Relaxed structures: SnF2

Films of SnF2 with (001) faces were cut to different thicknesses. Each has the bulk's composition, and bare surfaces. The in-plane lattice was held at the bulk's, and all atoms relaxed.

The (001) surface of SnF2 (P212121), 12.4 Å film, relaxed in PBEsol (GPAW):
18
Lattice="5.0336 0 0 0 5.0645 0 0 0 24.6006" pbc="T T F"
Sn 0.95 2.394 6.422
F 4.597 0.687 6.865
F 2.524 3.927 6.852
F 2.051 1.421 7.879
F 5.026 3.239 8.057
Sn 3.515 4.882 8.406
Sn 2.04 2.469 11.315
F 0.447 0.885 11.613
F 3.283 4.242 11.912
F 0.766 3.355 12.689
F 2.964 1.647 12.988
Sn 4.557 0.063 13.286
Sn 0.998 2.715 16.194
F 2.509 4.358 16.543
F 4.568 1.111 16.721
F 2.08 1.845 17.736
F 0.007 3.67 17.749
Sn 3.467 0.138 18.179

The (001) surface of SnF2 (P212121), 16.5 Å film, relaxed in PBEsol (GPAW):
24
Lattice="5.0336 0 0 0 5.0645 0 0 0 28.7247" pbc="T T F"
Sn 0.939 2.549 6.103
F 2.489 4.156 6.431
F 4.687 0.797 6.645
F 2.167 1.68 7.529
F 5.016 3.375 7.748
Sn 3.454 4.991 8.072
Sn 1.48 2.5 10.979
F 4.91 0.897 11.224
F 2.676 4.297 11.59
F 0.154 3.352 12.335
F 2.385 1.69 12.672
Sn 4.007 0.103 12.928
Sn 1.026 2.635 15.796
F 2.649 4.222 16.052
F 4.879 0.82 16.39
F 2.358 1.765 17.134
F 0.124 3.429 17.5
Sn 3.553 5.033 17.745
Sn 1.58 2.458 20.653
F 0.018 0.842 20.977
F 2.866 4.212 21.196
F 0.347 3.33 22.08
F 2.545 1.624 22.294
Sn 4.095 0.017 22.622
